Relaxed structures: Li2Ga2SiS6

In Li2Ga2SiS6, every Ga atom was replaced by Al, Y or Tl. Each began in the structure of Li2Ga2SiS6, and the atoms and the lattice relaxed within its symmetry.

Li2Ga2SiS6 (Cc), relaxed in r2SCAN+SOC:
{"group": "Cc", "cell": {"a": 11.666, "b": 7.105, "c": 11.603, "beta": 108.27}, "sites": [["Ga", "4a", 0.0195, 0.4256, 0.3056], ["Ga", "4a", 0.3472, 0.063, 0.0028], ["Li", "4a", 0.0024, 0.0915, 0.0003], ["Li", "4a", 0.2069, 0.2825, 0.6599], ["S", "4a", 0.0079, 0.2754, 0.477], ["S", "4a", 0.2097, 0.0094, 0.8132], ["S", "4a", 0.2098, 0.2412, 0.0594], ["S", "4a", 0.2189, 0.4771, 0.3201], ["S", "4a", 0.4032, 0.2007, 0.6231], ["S", "4a", 0.4662, 0.2399, 0.3056], ["Si", "4a", 0.276, 0.2308, 0.2499]]}

Li2Al2SiS6 (Cc), relaxed in PBEsol:
{"group": "Cc", "cell": {"a": 11.508, "b": 7.057, "c": 11.474, "beta": 108.47}, "sites": [["Al", "4a", 0.0207, 0.4234, 0.3066], ["Al", "4a", 0.348, 0.0639, 0.0042], ["Li", "4a", 0.2066, 0.2818, 0.6607], ["Li", "4a", 0.4985, 0.412, 0.498], ["S", "4a", 0.0088, 0.2738, 0.4782], ["S", "4a", 0.2066, 0.2407, 0.0562], ["S", "4a", 0.208, 0.0113, 0.8142], ["S", "4a", 0.2214, 0.4778, 0.3232], ["S", "4a", 0.4037, 0.2009, 0.6231], ["S", "4a", 0.4695, 0.2373, 0.3034], ["Si", "4a", 0.276, 0.2296, 0.2491]]}

Li2Al2SiS6 (Cc), relaxed in r2SCAN:
{"group": "Cc", "cell": {"a": 11.632, "b": 7.105, "c": 11.57, "beta": 108.21}, "sites": [["Al", "4a", 0.0194, 0.4261, 0.3057], ["Al", "4a", 0.3482, 0.0626, 0.0029], ["Li", "4a", 0.0018, 0.0893, 0.0005], ["Li", "4a", 0.2064, 0.2799, 0.6593], ["S", "4a", 0.007, 0.2771, 0.4757], ["S", "4a", 0.2102, 0.0091, 0.8155], ["S", "4a", 0.2107, 0.2368, 0.059], ["S", "4a", 0.217, 0.4767, 0.3182], ["S", "4a", 0.4044, 0.197, 0.6238], ["S", "4a", 0.4668, 0.2371, 0.3064], ["Si", "4a", 0.276, 0.23, 0.2499]]}

Li2Al2SiS6 (Cc), relaxed in r2SCAN+SOC:
{"group": "Cc", "cell": {"a": 11.632, "b": 7.105, "c": 11.57, "beta": 108.21}, "sites": [["Al", "4a", 0.0194, 0.4261, 0.3057], ["Al", "4a", 0.3482, 0.0626, 0.0029], ["Li", "4a", 0.0018, 0.0893, 0.0005], ["Li", "4a", 0.2064, 0.28, 0.6593], ["S", "4a", 0.007, 0.2771, 0.4757], ["S", "4a", 0.2102, 0.0091, 0.8155], ["S", "4a", 0.2107, 0.2368, 0.059], ["S", "4a", 0.217, 0.4767, 0.3182], ["S", "4a", 0.4043, 0.197, 0.6238], ["S", "4a", 0.4668, 0.2371, 0.3064], ["Si", "4a", 0.276, 0.23, 0.2499]]}

Li2Y2SiS6 (Cc), relaxed in PBEsol:
{"group": "Cc", "cell": {"a": 13.076, "b": 6.682, "c": 11.957, "beta": 116.07}, "sites": [["Li", "4a", 0.011, 0.1234, 0.9974], ["Li", "4a", 0.2773, 0.296, 0.8393], ["S", "4a", 0.0588, 0.2464, 0.2276], ["S", "4a", 0.1045, 0.2866, 0.8819], ["S", "4a", 0.2536, 0.0571, 0.6798], ["S", "4a", 0.3062, 0.4382, 0.1954], ["S", "4a", 0.331, 0.2055, 0.4579], ["S", "4a", 0.4696, 0.2741, 0.9925], ["Si", "4a", 0.2315, 0.2116, 0.2614], ["Y", "4a", 0.1511, 0.3569, 0.4818], ["Y", "4a", 0.4377, 0.1103, 0.1678]]}

Li2Y2SiS6 (Cc), relaxed in r2SCAN:
{"group": "Cc", "cell": {"a": 13.153, "b": 6.758, "c": 12.136, "beta": 115.51}, "sites": [["Li", "4a", 0.0087, 0.1252, 0.9984], ["Li", "4a", 0.2803, 0.2878, 0.8402], ["S", "4a", 0.0597, 0.2513, 0.2259], ["S", "4a", 0.1045, 0.2867, 0.8832], ["S", "4a", 0.2554, 0.0509, 0.6816], ["S", "4a", 0.3036, 0.4409, 0.1942], ["S", "4a", 0.3272, 0.2068, 0.4521], ["S", "4a", 0.4707, 0.276, 0.995], ["Si", "4a", 0.2309, 0.2152, 0.2599], ["Y", "4a", 0.151, 0.3577, 0.4813], ["Y", "4a", 0.4402, 0.1165, 0.1712]]}

Li2Y2SiS6 (Cc), relaxed in r2SCAN+SOC:
{"group": "Cc", "cell": {"a": 13.149, "b": 6.758, "c": 12.142, "beta": 115.48}, "sites": [["Li", "4a", 0.0087, 0.1251, 0.9986], ["Li", "4a", 0.2804, 0.2863, 0.8403], ["S", "4a", 0.0596, 0.2522, 0.2257], ["S", "4a", 0.1047, 0.2862, 0.8835], ["S", "4a", 0.2553, 0.0501, 0.6813], ["S", "4a", 0.3036, 0.4417, 0.1942], ["S", "4a", 0.327, 0.2069, 0.4517], ["S", "4a", 0.4708, 0.2758, 0.9951], ["Si", "4a", 0.2308, 0.2159, 0.2597], ["Y", "4a", 0.151, 0.3579, 0.4812], ["Y", "4a", 0.4405, 0.1175, 0.1717]]}

Li2Tl2SiS6 (Cc), relaxed in PBEsol:
{"group": "Cc", "cell": {"a": 12.228, "b": 6.963, "c": 12.212, "beta": 110.81}, "sites": [["Li", "4a", 0.2877, 0.1815, 0.8416], ["Li", "4a", 0.4989, 0.3905, 0.5027], ["S", "4a", 0.0389, 0.2528, 0.1988], ["S", "4a", 0.1077, 0.257, 0.8866], ["S", "4a", 0.2661, 0.0284, 0.1673], ["S", "4a", 0.2931, 0.4738, 0.7109], ["S", "4a", 0.3025, 0.2253, 0.4353], ["S", "4a", 0.4784, 0.2546, 0.001], ["Si", "4a", 0.223, 0.2693, 0.2513], ["Tl", "4a", 0.1587, 0.4248, 0.4969], ["Tl", "4a", 0.4772, 0.112, 0.1907]]}

Li2Tl2SiS6 (Cc), relaxed in r2SCAN:
{"group": "Cc", "cell": {"a": 12.348, "b": 7.054, "c": 12.334, "beta": 110.5}, "sites": [["Li", "4a", 0.2887, 0.1935, 0.8408], ["Li", "4a", 0.4974, 0.3919, 0.5016], ["S", "4a", 0.0417, 0.2546, 0.1967], ["S", "4a", 0.1065, 0.2587, 0.8851], ["S", "4a", 0.2699, 0.0266, 0.1744], ["S", "4a", 0.2916, 0.4803, 0.7077], ["S", "4a", 0.2998, 0.2334, 0.434], ["S", "4a", 0.479, 0.2529, 0.0032], ["Si", "4a", 0.2236, 0.268, 0.2518], ["Tl", "4a", 0.1565, 0.4276, 0.4966], ["Tl", "4a", 0.4775, 0.11, 0.1912]]}

Li2Tl2SiS6 (Cc), relaxed in r2SCAN+SOC:
{"group": "Cc", "cell": {"a": 12.329, "b": 7.055, "c": 12.311, "beta": 110.42}, "sites": [["Li", "4a", 0.2888, 0.1938, 0.8408], ["Li", "4a", 0.4973, 0.3928, 0.5014], ["S", "4a", 0.0415, 0.2543, 0.1965], ["S", "4a", 0.1062, 0.2599, 0.8847], ["S", "4a", 0.2702, 0.0268, 0.1745], ["S", "4a", 0.2914, 0.4802, 0.7073], ["S", "4a", 0.2994, 0.2344, 0.4342], ["S", "4a", 0.4795, 0.2515, 0.0038], ["Si", "4a", 0.2236, 0.2683, 0.2517], ["Tl", "4a", 0.1566, 0.4284, 0.4968], ["Tl", "4a", 0.4777, 0.1082, 0.1914]]}

Li2Al2SiS6 (Cc), held on the lattice of Li2Ga2SiS6, relaxed in HSE06:
{"group": "Cc", "cell": {"a": 11.677, "b": 7.123, "c": 11.613, "beta": 108.22}, "sites": [["Al", "4a", 0.018, 0.4253, 0.3054], ["Al", "4a", 0.3492, 0.0624, 0.0031], ["Li", "4a", 0.0034, 0.0921, 0.0007], ["Li", "4a", 0.2069, 0.281, 0.6594], ["S", "4a", 0.0067, 0.2768, 0.4754], ["S", "4a", 0.2116, 0.0115, 0.816], ["S", "4a", 0.2117, 0.234, 0.0597], ["S", "4a", 0.2148, 0.4741, 0.3162], ["S", "4a", 0.404, 0.1964, 0.6237], ["S", "4a", 0.4658, 0.2356, 0.3075], ["Si", "4a", 0.2756, 0.2277, 0.25]]}

Li2Al2SiS6 (Cc), held on the lattice of Li2Ga2SiS6, relaxed in PBEsol:
{"group": "Cc", "cell": {"a": 11.549, "b": 7.051, "c": 11.511, "beta": 108.53}, "sites": [["Al", "4a", 0.0203, 0.4236, 0.3065], ["Al", "4a", 0.3482, 0.0641, 0.0041], ["Li", "4a", 0.2067, 0.2821, 0.6602], ["Li", "4a", 0.4992, 0.4115, 0.4985], ["S", "4a", 0.0086, 0.274, 0.4779], ["S", "4a", 0.2073, 0.2402, 0.0567], ["S", "4a", 0.2086, 0.0121, 0.8144], ["S", "4a", 0.2204, 0.4776, 0.3225], ["S", "4a", 0.4038, 0.2006, 0.6232], ["S", "4a", 0.4689, 0.2378, 0.3039], ["Si", "4a", 0.2759, 0.2293, 0.2493]]}

Li2Al2SiS6 (Cc), held on the lattice of Li2Ga2SiS6, relaxed in r2SCAN:
{"group": "Cc", "cell": {"a": 11.666, "b": 7.105, "c": 11.603, "beta": 108.26}, "sites": [["Al", "4a", 0.019, 0.4263, 0.3056], ["Al", "4a", 0.3483, 0.0628, 0.0029], ["Li", "4a", 0.0024, 0.0899, 0.0008], ["Li", "4a", 0.2065, 0.2804, 0.659], ["S", "4a", 0.0068, 0.2772, 0.4754], ["S", "4a", 0.2107, 0.0097, 0.8156], ["S", "4a", 0.2112, 0.2364, 0.0594], ["S", "4a", 0.2162, 0.4763, 0.3176], ["S", "4a", 0.4044, 0.1966, 0.6239], ["S", "4a", 0.4664, 0.2373, 0.3069], ["Si", "4a", 0.2759, 0.2296, 0.25]]}

Li2Al2SiS6 (Cc), held on the lattice of Li2Ga2SiS6, relaxed in r2SCAN+SOC:
{"group": "Cc", "cell": {"a": 11.666, "b": 7.105, "c": 11.603, "beta": 108.26}, "sites": [["Al", "4a", 0.019, 0.4263, 0.3056], ["Al", "4a", 0.3483, 0.0628, 0.0029], ["Li", "4a", 0.0024, 0.0899, 0.0008], ["Li", "4a", 0.2065, 0.2803, 0.659], ["S", "4a", 0.0068, 0.2773, 0.4753], ["S", "4a", 0.2107, 0.0096, 0.8157], ["S", "4a", 0.2112, 0.2364, 0.0594], ["S", "4a", 0.2162, 0.4763, 0.3176], ["S", "4a", 0.4044, 0.1966, 0.6239], ["S", "4a", 0.4664, 0.2373, 0.3068], ["Si", "4a", 0.2759, 0.2296, 0.25]]}
